Relaxed structures: PdSe2O5

In PdSe2O5, one Se atom in 8 was replaced by In or Sb. All runs used one cell of 32 atoms, in which the atoms and the lattice relaxed.

In substituting for Se in PdSe2O5 (C2/c), 1 in 8, spin-polarized, relaxed in r2SCAN+rVV10:
32
Lattice="5.8585 -2.8228 -0.0241 3.6503 2.7051 6.6246 -2.1302 -5.589 6.7209" pbc="T T T"
O 3.606 -1.684 2.424
O 3.29 -4.119 3.297
Pd 4.881 -2.849 3.472
O 6.496 -1.608 3.675
O 6.081 -4.158 4.424
Se 2.277 0.538 4.37
Se 2.705 -5.151 4.523
O 4.173 -0.298 4.796
O 4.245 -5.974 4.948
Se 5.64 0.31 5.322
Se -0.097 -2.503 5.616
O 2.423 -4.147 5.838
O 8.174 -1.354 5.76
O 2.277 -7.054 6.576
Pd -2.054 -5.512 6.646
O 2.206 -1.567 6.605
O 5.154 1.402 6.56
Pd 3.722 -2.904 6.723
O 5.184 -4.337 6.928
O -0.793 -4.259 7.305
O 5.004 -1.573 7.524
Se 7.466 -3.352 7.766
Se 1.679 -6.125 7.911
O 3.028 -5.235 8.388
O 3.095 0.176 8.423
Se 4.699 -0.575 8.838
In 4.976 -5.727 8.923
O 7.023 -4.449 9.058
O 0.869 -3.994 9.88
Pd 2.571 -2.916 9.927
O 4.138 -1.631 10.049
O 3.958 -4.237 10.682

In substituting for Se in PdSe2O5 (C2/c), 1 in 8, spin-polarized, relaxed in rVV10:
32
Lattice="5.9307 -2.8772 -0.0487 3.6531 2.7261 6.7711 -2.1561 -5.6387 6.8855" pbc="T T T"
O 3.613 -1.657 2.497
O 3.296 -4.164 3.316
Pd 4.919 -2.88 3.511
O 6.536 -1.626 3.743
O 0.23 -1.36 4.464
Se 2.296 0.508 4.528
Se 2.693 -5.223 4.577
O 4.266 -6.081 4.997
O 4.182 -0.357 4.968
Se 5.687 0.298 5.477
Se -0.106 -2.537 5.691
O 2.412 -4.201 5.932
O 8.217 -1.407 5.916
O 2.336 -7.138 6.75
O 2.173 -1.61 6.74
Pd -2.051 -5.569 6.835
Pd 3.741 -2.944 6.829
O 5.177 1.365 6.803
O 5.247 -4.363 6.992
O -0.694 -4.293 7.407
O 5.051 -1.619 7.683
Se 7.491 -3.42 7.904
Se 1.715 -6.151 8.094
O 3.099 -5.239 8.603
O 3.076 0.184 8.599
In 5.062 -5.897 9.046
Se 4.732 -0.576 9.013
O 7.034 -4.547 9.239
O 0.885 -4.086 10.142
Pd 2.556 -2.935 10.196
O 4.156 -1.638 10.279
O 3.946 -4.217 11.034

Sb substituting for Se in PdSe2O5 (C2/c), 1 in 8, spin-polarized, relaxed in r2SCAN+rVV10:
32
Lattice="6.1783 -2.7611 -0.0483 3.8549 2.7113 6.8325 -2.2872 -5.497 6.9129" pbc="T T T"
Pd 6.164 -2.749 -0.023
O 3.776 -1.503 2.512
O 3.486 -4.041 3.353
Pd 5.079 -2.759 3.42
O 6.594 -1.546 3.519
O 0.168 -1.328 4.358
Se 2.921 -5.054 4.59
Se 2.835 0.44 4.625
O 4.453 -5.86 5.095
O 4.381 -0.356 5.125
Se -0.175 -2.342 5.647
Se 5.929 0.391 5.64
O 2.6 -4.026 5.877
O 8.72 -1.298 5.887
O 5.454 -4.079 6.841
Pd 3.889 -2.789 6.814
O 2.313 -1.511 6.806
O 2.296 -6.98 6.851
O 5.401 1.402 6.88
O -1.059 -4.292 7.772
O 5.18 -1.543 7.752
Se 1.725 -5.961 8.104
Se 1.801 -0.489 8.055
O 3.138 -5.077 8.548
O 3.345 0.285 8.548
Sb 4.96 -5.703 9.149
Se 4.879 -0.526 9.058
O 1.501 -1.497 9.366
O 1.105 -4.018 10.319
Pd 2.728 -2.791 10.313
O 4.327 -1.541 10.3
O 3.971 -4.076 11.25

Sb substituting for Se in PdSe2O5 (C2/c), 1 in 8, spin-polarized, relaxed in rVV10:
32
Lattice="6.1693 -2.8012 -0.0487 3.851 2.7541 6.9144 -2.2921 -5.5957 7.0046" pbc="T T T"
Pd 6.158 -2.783 -0.029
O 3.723 -1.542 2.554
O 3.455 -4.114 3.373
Pd 5.073 -2.808 3.47
O 6.615 -1.569 3.593
O 0.212 -1.355 4.411
Se 2.875 -5.146 4.653
Se 2.773 0.447 4.695
O 4.444 -5.978 5.152
O 4.372 -0.376 5.178
Se -0.141 -2.402 5.725
Se 5.953 0.388 5.704
O 2.554 -4.083 5.964
O 8.653 -1.329 6.008
O 2.265 -7.089 6.912
Pd 3.888 -2.832 6.894
O 2.291 -1.533 6.872
O 5.463 -4.151 6.954
O 5.409 1.416 6.983
O -1.005 -4.337 7.806
O 5.224 -1.571 7.825
Se 7.935 -3.29 8.108
Se 1.671 -6.06 8.213
O 3.107 -5.15 8.669
O 3.343 0.301 8.669
Se 4.917 -0.535 9.168
Sb 4.983 -5.81 9.254
O 1.449 -1.535 9.49
Pd 2.717 -2.843 10.447
O 4.351 -1.585 10.439
O 1.056 -4.07 10.456
O 4.004 -4.14 11.381
